Crystal record: Mn4Fe2Pb3Ge3 (Pmma)

This crystal was built from Mn2FeSn3 (Cmmm) by replacing Sn by Ge, then making a 2 + 2 superlattice of Ge and Pb (100) planes ({11-20} on the underlying hexagonal axes).

How was it computed?
Our DFT code relaxed the cell in PBEsol, with our DFT code's soft PAW datasets, plane waves to 420 eV, Gaussian smearing of 0.1 eV. That geometry also served for the hybrid HSE06 (our DFT code).

Computing times, on virtual CPUs of a shared AMD EPYC server
Method | k-points | One run
PBEsol (our DFT code) | 8×4×3 | 3.5 min on 2 CPUs
r2SCAN (VASP) | 8×4×3 | not given
HSE06 (our DFT code) | 8×4×3 | 4.2 min on 16 CPUs
One run is the wall time to compute the 24-atom cell from scratch, at fixed geometry with those k-points, plus any analysis of its bands, orbitals and charges, which differs between methods.

The formation energy's elemental references include antiferromagnetic fcc Mn. HSE06 tends to make a metal's bands too wide and its moments too large, so a GGA is often nearer to measurement. The spins were started parallel, and another order may lie lower.

What does the calculation predict?
Formation energy (eV/atom): PBEsol gives 0.132
Spin moment per atom (μB): PBEsol gives 0.94, HSE06 gives 1.53
Volume per atom (Å³): PBEsol gives 16.68

It has no band gap in PBEsol, and the states at the Fermi level are mainly Mn d and Fe d. It has none in HSE06 either.

What is known of its stability?
At 0 K, the machine-learned potential PET-OMat-S finds no imaginary vibration in a supercell of 48 atoms. In PBEsol it is unstable against its elements.

Where are the atoms?
The crystal is orthorhombic (Pmma). Its primitive cell in POSCAR format:
Mn4Fe2Pb3Ge3
1.0
4.282 0 0
0 8.8887 0
0 0 10.5173
Mn Fe Pb Ge
8 4 6 6
Direct
0 0.25 0.125
0 0.25 0.625
0 0.7506 0.3939
0 0.7494 0.8561
0 0.75 0.125
0 0.75 0.625
0 0.2494 0.3939
0 0.2506 0.8561
0 0 0.9829
0 0 0.5155
0 0.5 0.2671
0 0.5 0.7345
0 0.5 0.9953
0 0 0.2547
0.5 0.1755 0.9874
0.5 0.6755 0.2626
0.5 0.8245 0.9874
0.5 0.3245 0.2626
0 0.5 0.5033
0 0 0.7467
0.5 0.1599 0.5151
0.5 0.6599 0.7349
0.5 0.8401 0.5151
0.5 0.3401 0.7349